Computed properties of Sc3CuIn2Al3 (P-62m)

Sc3CuIn2Al3 was built from Sc3IrIn2Al3 (P-62m) by replacing Ir by Cu.

r2SCAN: meta-GGA DFT, gave the structure
PBEsol: plane-wave DFT, relaxed for itself
PET-OMAD-S: machine-learned potential, relaxed for itself

Computing times, on virtual CPUs of a shared AMD EPYC server
Method | k-points | One run
r2SCAN | 6×6×8 | 50 s on 1 CPU
PBEsol | 6×6×8 | 34 s on 1 CPU
HSE06 | 6×6×8 | 46 s on 6 CPUs
HSE12 | 6×6×8 | 46 s on 6 CPUs
PET-OMAD-S | n/a | under 1 s on 1 CPU
One run is the wall time to compute the 9-atom cell from scratch, at fixed geometry with those k-points, plus any analysis of its bands, orbitals and charges, which differs between methods.

The resistivity is only the part that phonons cause in a perfect, ordered crystal, by the Boltzmann equation with harmonic phonons and no thermal expansion. In tests, half of 74 compounds measured 1.1 to 2 times r2SCAN's value, or 1.2 to 2.1 times PBEsol's, in part from their defects. A quarter measured more, carbides often several times as much, and a few about a third less than was computed. The mean over directions is the inverse of the mean conductivity, and is near a polycrystal's value.

The crystal is hexagonal (P-62m). Its primitive cell in fractional coordinates:
a, b, c = 6.967, 6.967, 4.113 Å; α, β, γ = 90°, 90°, 120°
Al 0.7716 0 0.5
Al 0.2284 0.2284 0.5
Al 0 0.7716 0.5
Sc 0.3969 0 0
Sc 0.6031 0.6031 0
Sc 0 0.3969 0
In 0.3333 0.6667 0.5
In 0.6667 0.3333 0.5
Cu 0 0 0

Property | r2SCAN | PBEsol | PET-OMAD-S
Formation energy (eV/atom) | −0.479 | −0.437 | −0.446
Volume per atom (Å³) | 19.21 | 18.83 | 18.81
Resistivity from phonons at 300 K (mean over directions), in μΩ cm | 36.8 | 38.0 | n/a
Bulk modulus (GPa) | n/a | 87 | 82

It has no band gap in r2SCAN. It has none in HSE06 or HSE12 either.

At 0 K, r2SCAN finds no imaginary vibration in a supercell of 108 atoms, though PET-OMAD-S finds it unstable, with imaginary vibration in a supercell of 72 atoms (down to 53i cm⁻¹).